Relaxed structures: B2AsSb

A uniaxial stress strained B2AsSb along [1-100]. Positive strain is tensile. Indices refer to the conventional cell of the ordered crystal (R3m). On the cubic axes of the simpler crystal in which As and Sb aren't told apart, [1-100] is of the type <211>. The atoms and the rest of the lattice relaxed, so that the only stress is the imposed one.

B2AsSb (R3m), relaxed in r2SCAN (VASP):
{"group": "R3m", "cell": {"a": 3.558, "c": 17.459}, "sites": [["As", "3a", 0, 0, 0.9987], ["B", "3a", 0, 0, 0.3699], ["B", "3a", 0, 0, 0.8807], ["Sb", "3a", 0, 0, 0.5007]]}

B2AsSb (R3m), relaxed in SOGGA (VASP):
{"group": "R3m", "cell": {"a": 3.534, "c": 17.355}, "sites": [["As", "3a", 0, 0, 0.0011], ["B", "3a", 0, 0, 0.1191], ["B", "3a", 0, 0, 0.6303], ["Sb", "3a", 0, 0, 0.4995]]}

B2AsSb (R3m), -3% uniaxial strain along [1-100], relaxed in r2SCAN (VASP):
{"group": "Cm", "cell": {"a": 5.978, "b": 3.581, "c": 6.153, "beta": 108.47}, "sites": [["As", "2a", 0.4979, 0.5, 0.9956], ["B", "2a", 0.3702, 0, 0.1097], ["B", "2a", 0.383, 0.5, 0.6435], ["Sb", "2a", 0.4989, 0, 0.5012]]}

B2AsSb (R3m), -3% uniaxial strain along [1-100], relaxed in PBEsol (VASP):
{"group": "Cm", "cell": {"a": 5.957, "b": 3.571, "c": 6.134, "beta": 108.42}, "sites": [["As", "2a", 0.4979, 0.5, 0.9961], ["B", "2a", 0.3704, 0, 0.1096], ["B", "2a", 0.3831, 0.5, 0.6438], ["Sb", "2a", 0.4985, 0, 0.5005]]}

B2AsSb (R3m), -3% uniaxial strain along [1-100], relaxed in SOGGA (VASP):
{"group": "Cm", "cell": {"a": 5.938, "b": 3.56, "c": 6.116, "beta": 108.39}, "sites": [["As", "2a", 0.4979, 0.5, 0.9963], ["B", "2a", 0.3705, 0, 0.1095], ["B", "2a", 0.3833, 0.5, 0.6441], ["Sb", "2a", 0.4984, 0, 0.5002]]}

B2AsSb (R3m), -3% uniaxial strain along [1-100], relaxed in LDA (GPAW):
{"group": "Cm", "cell": {"a": 5.895, "b": 3.533, "c": 6.068, "beta": 108.42}, "sites": [["As", "2a", 0.4979, 0.5, 0.9962], ["B", "2a", 0.3708, 0, 0.1106], ["B", "2a", 0.3827, 0.5, 0.6426], ["Sb", "2a", 0.4986, 0, 0.5005]]}

B2AsSb (R3m), -1.5% uniaxial strain along [1-100], relaxed in r2SCAN (VASP):
{"group": "Cm", "cell": {"a": 6.071, "b": 3.569, "c": 6.163, "beta": 108.97}, "sites": [["As", "2a", 0.4983, 0.5, 0.9958], ["B", "2a", 0.37, 0, 0.1097], ["B", "2a", 0.3818, 0.5, 0.6429], ["Sb", "2a", 0.4999, 0, 0.5017]]}

B2AsSb (R3m), -1.5% uniaxial strain along [1-100], relaxed in PBEsol (VASP):
{"group": "Cm", "cell": {"a": 6.05, "b": 3.557, "c": 6.144, "beta": 108.95}, "sites": [["As", "2a", 0.4984, 0.5, 0.9963], ["B", "2a", 0.37, 0, 0.1095], ["B", "2a", 0.3819, 0.5, 0.6431], ["Sb", "2a", 0.4996, 0, 0.501]]}

B2AsSb (R3m), -1.5% uniaxial strain along [1-100], relaxed in SOGGA (VASP):
{"group": "Cm", "cell": {"a": 6.03, "b": 3.546, "c": 6.126, "beta": 108.93}, "sites": [["As", "2a", 0.4985, 0.5, 0.9965], ["B", "2a", 0.37, 0, 0.1093], ["B", "2a", 0.382, 0.5, 0.6434], ["Sb", "2a", 0.4995, 0, 0.5008]]}

B2AsSb (R3m), -1.5% uniaxial strain along [1-100], relaxed in LDA (GPAW):
{"group": "Cm", "cell": {"a": 5.986, "b": 3.52, "c": 6.078, "beta": 108.95}, "sites": [["As", "2a", 0.4985, 0.5, 0.9965], ["B", "2a", 0.3704, 0, 0.1105], ["B", "2a", 0.3815, 0.5, 0.642], ["Sb", "2a", 0.4996, 0, 0.5011]]}

B2AsSb (R3m), +1.5% uniaxial strain along [1-100], relaxed in r2SCAN (VASP):
{"group": "Cm", "cell": {"a": 6.256, "b": 3.549, "c": 6.179, "beta": 109.89}, "sites": [["As", "2a", 0.0012, 0, 0.0039], ["B", "2a", 0.1203, 0, 0.3585], ["B", "2a", 0.1301, 0.5, 0.8904], ["Sb", "2a", 0.4985, 0, 0.4973]]}

B2AsSb (R3m), +1.5% uniaxial strain along [1-100], relaxed in PBEsol (VASP):
{"group": "Cm", "cell": {"a": 6.234, "b": 3.536, "c": 6.159, "beta": 109.91}, "sites": [["As", "2a", 0.4991, 0.5, 0.9968], ["B", "2a", 0.3697, 0, 0.1093], ["B", "2a", 0.3798, 0.5, 0.6417], ["Sb", "2a", 0.0014, 0.5, 0.5022]]}

B2AsSb (R3m), +1.5% uniaxial strain along [1-100], relaxed in SOGGA (VASP):
{"group": "Cm", "cell": {"a": 6.213, "b": 3.524, "c": 6.141, "beta": 109.91}, "sites": [["As", "2a", 0.4993, 0.5, 0.997], ["B", "2a", 0.3695, 0, 0.1091], ["B", "2a", 0.3798, 0.5, 0.6419], ["Sb", "2a", 0.0014, 0.5, 0.502]]}

B2AsSb (R3m), +1.5% uniaxial strain along [1-100], relaxed in LDA (GPAW):
{"group": "Cm", "cell": {"a": 6.168, "b": 3.499, "c": 6.093, "beta": 109.91}, "sites": [["As", "2a", 0.4992, 0.5, 0.9969], ["B", "2a", 0.37, 0, 0.1102], ["B", "2a", 0.3794, 0.5, 0.6406], ["Sb", "2a", 0.0014, 0.5, 0.5022]]}

B2AsSb (R3m), +3% uniaxial strain along [1-100], relaxed in r2SCAN (VASP):
{"group": "Cm", "cell": {"a": 6.348, "b": 3.542, "c": 6.186, "beta": 110.31}, "sites": [["As", "2a", 0.4989, 0.5, 0.9963], ["B", "2a", 0.3701, 0, 0.1096], ["B", "2a", 0.3788, 0.5, 0.6409], ["Sb", "2a", 0.0022, 0.5, 0.5033]]}

B2AsSb (R3m), +3% uniaxial strain along [1-100], relaxed in PBEsol (VASP):
{"group": "Cm", "cell": {"a": 6.326, "b": 3.528, "c": 6.166, "beta": 110.35}, "sites": [["As", "2a", 0.4993, 0.5, 0.997], ["B", "2a", 0.3697, 0, 0.1092], ["B", "2a", 0.3788, 0.5, 0.641], ["Sb", "2a", 0.0022, 0.5, 0.5028]]}

B2AsSb (R3m), +3% uniaxial strain along [1-100], relaxed in SOGGA (VASP):
{"group": "Cm", "cell": {"a": 6.305, "b": 3.515, "c": 6.148, "beta": 110.36}, "sites": [["As", "2a", 0.0005, 0, 0.0028], ["B", "2a", 0.1212, 0, 0.3588], ["B", "2a", 0.1305, 0.5, 0.891], ["Sb", "2a", 0.4978, 0, 0.4974]]}

B2AsSb (R3m), +3% uniaxial strain along [1-100], relaxed in LDA (GPAW):
{"group": "Cm", "cell": {"a": 6.259, "b": 3.49, "c": 6.1, "beta": 110.36}, "sites": [["As", "2a", 0.0006, 0, 0.0029], ["B", "2a", 0.1215, 0, 0.3601], ["B", "2a", 0.1301, 0.5, 0.8899], ["Sb", "2a", 0.4978, 0, 0.4972]]}

B2AsSb (R3m), +3% uniaxial strain along [1-100], other dimensions held, relaxed in r2SCAN (VASP):
{"group": "Cm", "cell": {"a": 6.348, "b": 3.558, "c": 6.192, "beta": 109.98}, "sites": [["As", "2a", 0.4987, 0.5, 0.9961], ["B", "2a", 0.37, 0, 0.1097], ["B", "2a", 0.379, 0.5, 0.6409], ["Sb", "2a", 0.0023, 0.5, 0.5033]]}

B2AsSb (R3m), +3% uniaxial strain along [1-100], other dimensions held, relaxed in PBEsol (VASP):
{"group": "Cm", "cell": {"a": 6.326, "b": 3.546, "c": 6.173, "beta": 109.97}, "sites": [["As", "2a", 0.0009, 0, 0.0032], ["B", "2a", 0.121, 0, 0.359], ["B", "2a", 0.1304, 0.5, 0.8906], ["Sb", "2a", 0.4977, 0, 0.4972]]}

B2AsSb (R3m), +3% uniaxial strain along [1-100], other dimensions held, relaxed in SOGGA (VASP):
{"group": "Cm", "cell": {"a": 6.305, "b": 3.534, "c": 6.155, "beta": 109.97}, "sites": [["As", "2a", 0.4992, 0.5, 0.997], ["B", "2a", 0.3694, 0, 0.1091], ["B", "2a", 0.3791, 0.5, 0.6412], ["Sb", "2a", 0.0023, 0.5, 0.5027]]}

B2AsSb (R3m), +3% uniaxial strain along [1-100], other dimensions held, relaxed in LDA (GPAW):
{"group": "Cm", "cell": {"a": 6.259, "b": 3.508, "c": 6.107, "beta": 109.98}, "sites": [["As", "2a", 0.4992, 0.5, 0.997], ["B", "2a", 0.3699, 0, 0.1102], ["B", "2a", 0.3787, 0.5, 0.6399], ["Sb", "2a", 0.0023, 0.5, 0.5029]]}
